HfNb3Mo2C3 (P3m1)

HfNb3Mo2C3 was modelled from TiNb3Mo2C3 (P3m1; itself made from Nb2C by substitution) by replacing Ti by Hf.

r2SCAN: meta-GGA DFT (VASP), gave the structure
PBE: plane-wave DFT (VASP), relaxed for itself
PET-OMat-S: machine-learned potential, relaxed for itself

Computing times, on virtual CPUs of a shared server
Method | k-points | One run
r2SCAN (VASP) | 11×11×2 | not given
r2SCAN (GPAW) | 11×11×2 | 1.8 min on 8 CPUs
PBE (VASP) | 11×11×2 | not given
revTPSS (VASP) | 11×11×2 | not given
PET-OMat-S | n/a | under 1 s on 1 CPU
One run is the wall time to compute the 9-atom cell from scratch, at fixed geometry with those k-points, plus any analysis of its bands, orbitals and charges, which differs between methods.

The density of states is a broadened average over interpolated bands, and can be 20% or more from the value at the Fermi level itself. The formation energy's elemental references include diamond-cubic C.

The crystal is trigonal, P3m1 (No. 156), with a = 3.124 Å, c = 14.696 Å. Its sites are C 1b (1/3, 2/3, 0.9979), 1b (1/3, 2/3, 0.6733), 1b (1/3, 2/3, 0.3223); Hf 1a (0, 0, 0.4135); Nb 1a (0, 0, 0.7579), 1c (2/3, 1/3, 0.5887), 1a (0, 0, 0.0825); Mo 1c (2/3, 1/3, 0.9205), 1c (2/3, 1/3, 0.2434).

At 0 K, PET-OMat-S finds no imaginary vibration in a supercell of 36 atoms.

Formation energy (eV/atom): r2SCAN gives −0.502, PBE gives −0.453, PET-OMat-S gives −0.418
Volume per atom (Å³): r2SCAN gives 13.80, PBE gives 13.88, PET-OMat-S gives 13.98
Bulk modulus (GPa): PET-OMat-S gives 210
Density of states at E_F (states/eV per atom): r2SCAN gives 0.47, PBE gives 0.51

It has no band gap in r2SCAN, and the states at the Fermi level are mainly Mo d and Nb d.